Relaxed structures: YVO3

In YVO3, one O atom in 24 (4-fold site) was replaced by H, As or Br. All runs used one cell of 40 atoms, in which the atoms and the lattice relaxed.

H substituting for O (4-fold site) in YVO3 (Pnma), 1 in 24, spin-polarized, relaxed in r2SCAN:
40
Lattice="-5.6502 0 -5.27 5.6415 0 -5.2605 -0.0044 -7.5357 -5.2652" pbc="T T T"
O -1.096 -7.084 -14.185
Y 0.383 -5.652 -13.293
O -0.178 -5.652 -11.127
V -0.015 -7.528 -10.525
Y -2.424 -5.652 -10.461
V -0.015 -3.775 -10.525
Y 3.239 -5.652 -10.348
O 0.229 -1.868 -9.941
O -3.918 -7.067 -9.494
O 1.722 -7.118 -9.509
O -3.918 -4.237 -9.494
O 1.722 -4.186 -9.509
O -1.156 -7.088 -8.891
O -1.156 -4.216 -8.891
O 4.554 -4.219 -8.915
O -2.574 -1.874 -8.501
O 3.072 -1.893 -8.496
Y 0.378 -5.652 -8.011
V -2.822 -7.523 -7.902
V -2.822 -3.78 -7.902
V 2.805 -3.76 -7.893
Y -0.401 -1.875 -7.789
H -3.02 -5.652 -7.332
O 2.564 -5.652 -7.316
O -4.511 -3.36 -6.918
O 1.057 -3.351 -6.884
O 1.135 -0.408 -6.913
O -1.765 -3.361 -6.276
O 3.902 -3.366 -6.272
O -1.743 -0.402 -6.277
O 3.881 -0.407 -6.271
O -0.279 -5.652 -5.882
Y -3.223 -1.887 -5.363
Y 2.423 -1.881 -5.359
V 0.001 -3.768 -5.267
V -5.645 0.001 -5.271
O 0.234 -1.899 -4.676
V 2.809 -0.008 -2.628
Y -0.397 -1.893 -2.524
O 1.062 -0.417 -1.619

H substituting for O (4-fold site) in YVO3 (Pnma), 1 in 24, spin-polarized, relaxed in PBEsol:
40
Lattice="-5.5959 0 -5.2126 5.598 0 -5.2148 0.001 -7.4786 -5.2137" pbc="T T T"
O -1.11 -7.047 -14.029
Y 0.375 -5.609 -13.163
O -0.203 -5.609 -11.025
V -5.591 -7.477 -10.428
V 0.001 -7.477 -10.426
V 0.001 -3.741 -10.426
Y -2.39 -5.609 -10.344
Y 3.229 -5.609 -10.255
O 0.23 -1.868 -9.842
O 1.7 -7.068 -9.43
O -3.907 -7.028 -9.417
O -3.907 -4.19 -9.417
O 1.7 -4.15 -9.43
O -1.104 -7.044 -8.821
O -1.104 -4.174 -8.821
O 4.486 -4.171 -8.816
O -2.562 -1.887 -8.405
O 3.035 -1.852 -8.406
Y 0.401 -5.609 -7.928
V -2.789 -7.454 -7.832
V -2.789 -3.764 -7.832
V 2.786 -3.726 -7.806
V -2.811 -0.013 -7.805
Y -0.396 -1.861 -7.714
H -2.992 -5.609 -7.28
O 2.575 -5.609 -7.255
O -4.491 -3.363 -6.835
O 1.1 -3.304 -6.817
O 1.106 -0.376 -6.836
O -1.711 -3.378 -6.202
O 3.897 -3.309 -6.204
O -1.7 -0.43 -6.203
O 3.886 -0.361 -6.204
O -0.23 -5.609 -5.802
Y -3.194 -1.898 -5.315
Y 2.403 -1.841 -5.316
V 0.005 -3.741 -5.215
O 0.229 -1.872 -4.629
Y -0.397 -1.879 -2.5
O 1.099 -0.435 -1.603

As substituting for O (4-fold site) in YVO3 (Pnma), 1 in 24, spin-polarized, relaxed in r2SCAN:
40
Lattice="-5.5396 0 -5.2935 5.6342 0 -5.3918 0.0473 -7.7962 -5.3427" pbc="T T T"
O -0.95 -7.361 -14.336
Y 0.354 -5.847 -13.361
O -0.197 -5.847 -11.26
V 0.088 -3.85 -10.7
Y -2.346 -5.847 -10.51
Y 3.279 -5.847 -10.134
O 0.321 -1.899 -10.113
O -3.747 -7.504 -9.698
O -3.747 -4.191 -9.698
O 1.716 -7.37 -9.614
O 1.716 -4.324 -9.614
O -0.981 -7.473 -9.122
O -0.981 -4.221 -9.122
O 4.59 -4.333 -9.043
O 3.086 -2.053 -8.683
O -2.501 -1.845 -8.634
Y 0.321 -5.847 -8.087
V -2.767 -3.696 -8.055
V 2.82 -0.202 -8.104
V 2.835 -3.886 -7.999
Y -0.281 -1.963 -7.961
V -2.752 -0.012 -7.949
O 2.581 -5.847 -7.482
As -2.628 -5.847 -7.355
O 1.119 -3.478 -7.006
O 1.172 -0.572 -6.973
O -4.414 -3.326 -6.924
O 3.965 -3.502 -6.459
O 3.997 -0.656 -6.479
O -1.59 -3.242 -6.429
O -1.622 -0.396 -6.41
O -0.093 -5.847 -5.758
Y 2.446 -2.002 -5.512
Y -3.141 -1.896 -5.463
V 0.033 -7.787 -5.38
V 0.033 -3.907 -5.38
V 0.041 -0.048 -5.358
O 0.274 -1.999 -4.771
Y -0.328 -1.935 -2.618
O 1.072 -0.42 -1.663

As substituting for O (4-fold site) in YVO3 (Pnma), 1 in 24, spin-polarized, relaxed in PBEsol:
40
Lattice="-5.5145 0 -5.2883 5.5127 0 -5.286 -0.0009 -7.7776 -5.2871" pbc="T T T"
O -1.068 -7.368 -14.192
Y 0.261 -5.833 -13.248
O -0.29 -5.833 -11.127
V -0.001 -3.853 -10.601
Y -2.447 -5.833 -10.435
Y 3.153 -5.833 -9.984
O 0.214 -1.938 -10.026
O -3.829 -7.489 -9.62
O -3.829 -4.177 -9.62
O 1.598 -7.343 -9.484
O 1.598 -4.323 -9.484
O -1.075 -7.482 -9.029
O -1.075 -4.185 -9.029
O 4.447 -4.298 -8.904
O 2.969 -2.071 -8.564
O -2.544 -1.818 -8.565
Y 0.215 -5.833 -8.011
V -2.798 -3.692 -8.026
V 2.716 -0.197 -8.025
V 2.705 -3.875 -7.883
Y -0.358 -1.925 -7.873
V -2.808 -0.014 -7.885
O 2.484 -5.833 -7.377
As -2.648 -5.833 -7.274
O -4.391 -3.356 -6.906
O 1.077 -3.437 -6.909
O 1.123 -0.533 -6.905
O -1.592 -3.244 -6.39
O 3.922 -0.645 -6.389
O 3.851 -3.493 -6.345
O -1.663 -0.396 -6.346
O -0.131 -5.833 -5.716
Y 2.391 -1.98 -5.422
Y -3.123 -1.909 -5.424
V -0.024 -3.87 -5.332
V 0 -0.036 -5.314
O 0.215 -1.951 -4.739
Y -0.357 -1.964 -2.586
O 1.078 -0.452 -1.622
V -0.023 -0.019 -0.045

Br substituting for O (4-fold site) in YVO3 (Pnma), 1 in 24, spin-polarized, relaxed in r2SCAN:
40
Lattice="-5.657 0 -5.397 5.5288 0 -5.261 -0.0641 -7.8661 -5.329" pbc="T T T"
O -1.233 -7.449 -14.306
Y 0.161 -5.9 -13.539
O -0.377 -5.9 -11.368
Y -2.534 -5.9 -10.662
V -0.123 -3.932 -10.677
O 0.118 -1.937 -10.059
Y 3.104 -5.9 -9.89
O -4.001 -7.411 -9.655
O -4.001 -4.388 -9.655
O 1.489 -7.41 -9.555
O 1.489 -4.389 -9.555
O -1.256 -7.415 -9.113
O -1.256 -4.384 -9.113
O 4.424 -4.351 -8.909
O -2.641 -1.849 -8.713
O 2.952 -2.084 -8.645
Y 0.179 -5.9 -8.055
V -2.886 -3.706 -8.127
V 2.707 -0.227 -8.059
V -2.943 -0.038 -7.982
V 2.65 -3.895 -7.914
Y -0.45 -1.913 -7.901
O 2.442 -5.9 -7.453
Br -2.899 -5.9 -7.186
O 0.946 -3.515 -6.958
O -4.506 -3.36 -7.004
O 1.087 -0.573 -6.936
O -1.737 -3.269 -6.527
O 3.856 -0.664 -6.459
O -1.765 -0.417 -6.388
O 3.828 -3.516 -6.32
O -0.327 -5.9 -5.804
Y -3.232 -1.943 -5.496
V -0.076 -3.888 -5.361
Y 2.361 -1.99 -5.428
V -0.059 -0.001 -5.348
V 5.517 -0.045 -5.293
O 0.182 -1.996 -4.73
Y -0.386 -2.02 -2.572
O 1.01 -0.418 -1.629

Br substituting for O (4-fold site) in YVO3 (Pnma), 1 in 24, spin-polarized, relaxed in PBEsol:
40
Lattice="-5.6103 0 -5.3275 5.5319 0 -5.2444 -0.0392 -7.7455 -5.2859" pbc="T T T"
O -1.172 -7.346 -14.157
Y 0.24 -5.809 -13.404
O -0.319 -5.809 -11.241
Y -2.485 -5.809 -10.554
V -0.083 -3.869 -10.595
O 0.149 -1.933 -9.986
Y 3.149 -5.809 -9.828
O -3.973 -7.311 -9.589
O -3.973 -4.307 -9.589
O 1.543 -7.299 -9.475
O 1.543 -4.319 -9.475
O -1.195 -7.314 -9.032
O -1.195 -4.304 -9.032
O 4.439 -4.272 -8.83
O 2.97 -2.055 -8.59
O -2.601 -1.818 -8.632
V -2.848 -3.63 -8.076
Y 0.231 -5.809 -8.017
V 2.723 -0.243 -8.035
V 2.672 -3.825 -7.856
V -2.899 -0.048 -7.898
Y -0.414 -1.87 -7.834
O 2.466 -5.809 -7.398
Br -2.797 -5.809 -7.142
O -4.468 -3.364 -6.93
O 1.023 -3.409 -6.9
O 1.103 -0.509 -6.889
O -1.67 -3.241 -6.433
O 3.901 -0.632 -6.391
O 3.818 -3.475 -6.28
O -1.753 -0.397 -6.322
O -0.26 -5.809 -5.745
Y -3.22 -1.933 -5.466
Y 2.351 -1.94 -5.425
V -0.071 -3.841 -5.325
V -0.044 -0.004 -5.31
V 5.5 -0.031 -5.283
O 0.188 -1.94 -4.7
Y -0.375 -2.003 -2.549
O 1.062 -0.463 -1.614
